Relaxed structures: AlNbO4

In AlNbO4, a fraction x of the Nb atoms was replaced by Ta. Every composition used one cell of 12 atoms with 2 of these sites, and the atoms and the lattice relaxed.

AlNbO4 (Cmmm), relaxed in PBE (Quantum ESPRESSO):
{"group": "Cmmm", "cell": {"a": 6.431, "b": 6.581, "c": 2.996}, "sites": [["Al", "2c", 0, 0.5, 0.5], ["Nb", "2a", 0, 0, 0], ["O", "4g", 0.1919, 0.5, 0], ["O", "4j", 0, 0.2004, 0.5]]}

AlTaO4 (Cmmm), relaxed in PBE (Quantum ESPRESSO):
{"group": "Cmmm", "cell": {"a": 6.427, "b": 6.573, "c": 3.001}, "sites": [["Al", "2c", 0, 0.5, 0.5], ["O", "4g", 0.1919, 0.5, 0], ["O", "4j", 0, 0.2001, 0.5], ["Ta", "2a", 0, 0, 0]]}
